Relaxed structures: Y5PdAl4

Films of Y5PdAl4 with (110) faces were cut to different thicknesses. Each has the bulk's composition, and bare surfaces. The in-plane lattice was held at the bulk's, and all atoms relaxed.

Y5PdAl4 (P4/mmm), relaxed in PBEsol:
{"group": "P4/mmm", "cell": {"a": 3.543, "c": 17.752}, "sites": [["Al", "2h", 0.5, 0.5, 0.1011], ["Al", "2h", 0.5, 0.5, 0.3036], ["Pd", "1d", 0.5, 0.5, 0.5], ["Y", "1a", 0, 0, 0], ["Y", "2g", 0, 0, 0.2025], ["Y", "2g", 0, 0, 0.4061]]}

The (110) surface of Y5PdAl4 (P4/mmm), 5.0 Å film, relaxed in r2SCAN:
20
Lattice="18.0168 0 0 0 5.0548 0 0 0 15.5052" pbc="T T F"
Y 3.542 2.527 5.991
Y 14.475 2.527 5.991
Y 0 2.527 6.309
Y 7.207 2.527 6.477
Y 10.809 2.527 6.477
Al 1.964 0 6.788
Al 5.11 0 6.814
Al 12.907 0 6.814
Al 16.053 0 6.788
Pd 9.008 0 6.922
Pd 9.008 2.527 8.583
Al 1.964 2.527 8.717
Al 5.11 2.527 8.692
Al 12.907 2.527 8.692
Al 16.053 2.527 8.717
Y 7.207 0 9.028
Y 10.809 0 9.028
Y 0 0 9.196
Y 3.542 0 9.514
Y 14.475 0 9.514

The (110) surface of Y5PdAl4 (P4/mmm), 5.0 Å film, relaxed in PBEsol:
20
Lattice="17.7522 0 0 0 5.0105 0 0 0 15.5052" pbc="T T F"
Y 3.486 2.505 6
Y 14.266 2.505 6
Y 0 2.505 6.321
Y 7.101 2.505 6.486
Y 10.651 2.505 6.486
Al 1.936 0 6.799
Al 5.025 0 6.822
Al 12.727 0 6.822
Al 15.816 0 6.799
Pd 8.876 0 6.927
Pd 8.876 2.505 8.578
Al 1.936 2.505 8.707
Al 5.025 2.505 8.683
Al 12.727 2.505 8.683
Al 15.816 2.505 8.707
Y 7.101 0 9.019
Y 10.651 0 9.019
Y 0 0 9.185
Y 3.486 0 9.505
Y 14.266 0 9.505

The (110) surface of Y5PdAl4 (P4/mmm), 7.5 Å film, relaxed in r2SCAN:
30
Lattice="18.0168 0 0 0 5.0548 0 0 0 18.0104" pbc="T T F"
Y 0 2.527 6.278
Al 1.785 0 6.431
Al 16.232 0 6.431
Y 3.587 2.527 6.434
Y 14.43 2.527 6.434
Al 5.381 0 6.478
Al 12.636 0 6.478
Y 7.278 2.527 6.492
Y 10.739 2.527 6.492
Pd 9.008 0 6.755
Y 0 0 9.005
Y 3.589 0 9.005
Y 7.316 0 9.005
Y 10.7 0 9.005
Y 14.427 0 9.005
Al 1.722 2.527 9.005
Al 5.423 2.527 9.005
Pd 9.008 2.527 9.005
Al 12.593 2.527 9.005
Al 16.294 2.527 9.005
Pd 9.008 0 11.256
Al 5.381 0 11.533
Al 12.636 0 11.533
Y 7.278 2.527 11.519
Y 10.739 2.527 11.519
Al 1.785 0 11.58
Al 16.232 0 11.58
Y 3.587 2.527 11.577
Y 14.43 2.527 11.577
Y 0 2.527 11.732

The (110) surface of Y5PdAl4 (P4/mmm), 7.5 Å film, relaxed in PBEsol:
30
Lattice="17.7522 0 0 0 5.0105 0 0 0 18.0104" pbc="T T F"
Y 0 2.505 6.334
Y 3.55 2.505 6.443
Y 14.202 2.505 6.443
Al 1.776 0 6.466
Al 5.295 0 6.496
Al 12.457 0 6.496
Al 15.976 0 6.466
Y 7.178 2.505 6.518
Y 10.574 2.505 6.518
Pd 8.876 0 6.776
Y 0 0 9.005
Y 3.54 0 9.005
Y 7.195 0 9.005
Y 10.557 0 9.005
Y 14.212 0 9.005
Al 1.727 2.505 9.005
Al 5.339 2.505 9.005
Pd 8.876 2.505 9.005
Al 12.413 2.505 9.005
Al 16.025 2.505 9.005
Pd 8.876 0 11.235
Al 1.776 0 11.544
Al 5.295 0 11.514
Al 12.457 0 11.514
Al 15.976 0 11.544
Y 7.178 2.505 11.492
Y 10.574 2.505 11.492
Y 3.55 2.505 11.567
Y 14.202 2.505 11.567
Y 0 2.505 11.677

The (110) surface of Y5PdAl4 (P4/mmm), 10.0 Å film, relaxed in r2SCAN:
40
Lattice="18.0168 0 0 0 5.0548 0 0 0 20.5156" pbc="T T F"
Y 0 2.527 6.191
Y 3.608 2.527 6.225
Y 14.409 2.527 6.225
Y 7.285 2.527 6.481
Y 10.732 2.527 6.481
Al 1.804 0 6.579
Al 5.361 0 6.574
Al 12.655 0 6.574
Al 16.213 0 6.579
Pd 9.008 0 6.834
Al 1.779 2.527 8.723
Al 16.237 2.527 8.723
Al 5.383 2.527 8.829
Al 12.633 2.527 8.829
Pd 9.008 2.527 8.912
Y 0 0 9.127
Y 3.583 0 9.124
Y 7.292 0 9.063
Y 10.725 0 9.063
Y 14.433 0 9.124
Y 0 2.527 11.389
Y 3.583 2.527 11.392
Y 14.433 2.527 11.392
Y 7.292 2.527 11.453
Y 10.725 2.527 11.453
Pd 9.008 0 11.603
Al 5.383 0 11.687
Al 12.633 0 11.687
Al 1.779 0 11.792
Al 16.237 0 11.792
Pd 9.008 2.527 13.682
Al 1.804 2.527 13.937
Al 5.361 2.527 13.941
Al 12.655 2.527 13.941
Al 16.213 2.527 13.937
Y 7.285 0 14.035
Y 10.732 0 14.035
Y 0 0 14.325
Y 3.608 0 14.29
Y 14.409 0 14.29

The (110) surface of Y5PdAl4 (P4/mmm), 10.0 Å film, relaxed in PBEsol:
40
Lattice="17.7522 0 0 0 5.0105 0 0 0 20.5156" pbc="T T F"
Y 0 2.505 6.243
Y 3.558 2.505 6.275
Y 14.194 2.505 6.275
Y 7.186 2.505 6.499
Y 10.566 2.505 6.499
Al 1.786 0 6.617
Al 5.284 0 6.608
Al 12.469 0 6.608
Al 15.967 0 6.617
Pd 8.876 0 6.851
Al 1.761 2.505 8.746
Al 15.991 2.505 8.746
Al 5.318 2.505 8.838
Al 12.434 2.505 8.838
Pd 8.876 2.505 8.907
Y 0 0 9.139
Y 3.541 0 9.14
Y 7.187 0 9.073
Y 10.565 0 9.073
Y 14.211 0 9.14
Y 0 2.505 11.377
Y 3.541 2.505 11.375
Y 7.187 2.505 11.443
Y 10.565 2.505 11.443
Y 14.211 2.505 11.375
Pd 8.876 0 11.609
Al 5.318 0 11.677
Al 12.434 0 11.677
Al 1.761 0 11.77
Al 15.991 0 11.77
Pd 8.876 2.505 13.664
Al 1.786 2.505 13.899
Al 5.284 2.505 13.908
Al 12.469 2.505 13.908
Al 15.967 2.505 13.899
Y 7.186 0 14.017
Y 10.566 0 14.017
Y 3.558 0 14.241
Y 14.194 0 14.241
Y 0 0 14.273
